Relaxed structures: SnSi2Ge3

The Si and Sn atoms of SnSi2Ge3 were arranged in different patterns on the sites that they share. All patterns used one cell of 12 atoms with 6 of these sites, and the atoms and the lattice relaxed.

SnSi2Ge3 (Cc), relaxed in PBEsol (VASP):
{"group": "Cc", "cell": {"a": 7.019, "b": 12.181, "c": 7.011, "beta": 109.23}, "sites": [["Ge", "4a", 0.2772, 0.4035, 0.6074], ["Ge", "4a", 0.2829, 0.2375, 0.1319], ["Ge", "4a", 0.3142, 0.0813, 0.6351], ["Si", "4a", 0.4164, 0.2447, 0.4996], ["Si", "4a", 0.4172, 0.0829, 0.0004], ["Sn", "4a", 0.4171, 0.4144, 0.0006]]}

SnSi2Ge3 (Cm), Imm2 order, relaxed in r2SCAN (VASP):
{"group": "Cm", "cell": {"a": 7.021, "b": 12.133, "c": 4.042, "beta": 125.14}, "sites": [["Ge", "2a", 0.4502, 0.5, 0.7827], ["Ge", "4b", 0.4004, 0.178, 0.7328], ["Si", "4b", 0.1662, 0.169, 0.9987], ["Sn", "2a", 0.1663, 0.5, 0.9988]]}

SnSi2Ge3 (Cm), Cm order, relaxed in r2SCAN (VASP):
{"group": "Cm", "cell": {"a": 7.017, "b": 12.156, "c": 7.026, "beta": 109.39}, "sites": [["Ge", "2a", 0.2905, 0.5, 0.3697], ["Ge", "2a", 0.307, 0, 0.8637], ["Ge", "4b", 0.2777, 0.3453, 0.8605], ["Ge", "4b", 0.297, 0.1679, 0.3952], ["Si", "2a", 0.1659, 0.5, 0.9977], ["Si", "2a", 0.1678, 0, 0.5013], ["Si", "4b", 0.1654, 0.3364, 0.5003], ["Sn", "4b", 0.1668, 0.1681, 0.0001]]}
